Relaxed structures: Lu3Sc2N5

In Lu3Sc2N5, every Lu atom was replaced by Y or In. Each began in the structure of Lu3Sc2N5, and the atoms and the lattice relaxed within its symmetry.

In3Sc2N5 (R-3m), held on the lattice of Lu3Sc2N5, relaxed in PBE (VASP):
{"group": "R-3m", "cell": {"a": 3.298, "c": 40.341}, "sites": [["In", "3b", 0, 0, 0.5], ["In", "6c", 0, 0, 0.2988], ["N", "3a", 0, 0, 0], ["N", "6c", 0, 0, 0.2015], ["N", "6c", 0, 0, 0.4026], ["Sc", "6c", 0, 0, 0.1006]]}
